Relaxed structures: Li8HfO6

Biaxial strain was applied to Li8HfO6 in the (0001) plane. Positive strain is tensile. Indices refer to the conventional cell of the ordered crystal (R-3). The atoms and the rest of the lattice relaxed, so that the only stress is the imposed one.

Li8HfO6 (R-3), -1.5% biaxial strain in the (0001) plane, relaxed in PBEsol (ABINIT):
{"group": "R-3", "cell": {"a": 5.352, "c": 15.462}, "sites": [["Hf", "3a", 0, 0, 0], ["Li", "6c", 0, 0, 0.3422], ["Li", "18f", 0.0163, 0.3715, 0.8784], ["O", "18f", 0.0095, 0.3168, 0.0808]]}

Li8HfO6 (R-3), +1.5% biaxial strain in the (0001) plane, relaxed in PBEsol (ABINIT):
{"group": "R-3", "cell": {"a": 5.515, "c": 15.188}, "sites": [["Hf", "3a", 0, 0, 0], ["Li", "6c", 0, 0, 0.3458], ["Li", "18f", 0.0204, 0.3775, 0.8788], ["O", "18f", 0.0123, 0.3143, 0.081]]}

Li8HfO6 (R-3), +3% biaxial strain in the (0001) plane, relaxed in PBEsol (ABINIT):
{"group": "R-3", "cell": {"a": 5.597, "c": 15.056}, "sites": [["Hf", "3a", 0, 0, 0], ["Li", "6c", 0, 0, 0.348], ["Li", "18f", 0.0225, 0.6422, 0.8791], ["O", "18f", 0.014, 0.7008, 0.0811]]}

Li8HfO6 (R-3), +3% biaxial strain in the (0001) plane, other dimensions held, relaxed in PBEsol (ABINIT):
{"group": "R-3", "cell": {"a": 5.597, "c": 15.322}, "sites": [["Hf", "3a", 0, 0, 0], ["Li", "6c", 0, 0, 0.3483], ["Li", "18f", 0.0223, 0.6427, 0.8791], ["O", "18f", 0.0142, 0.7018, 0.0809]]}
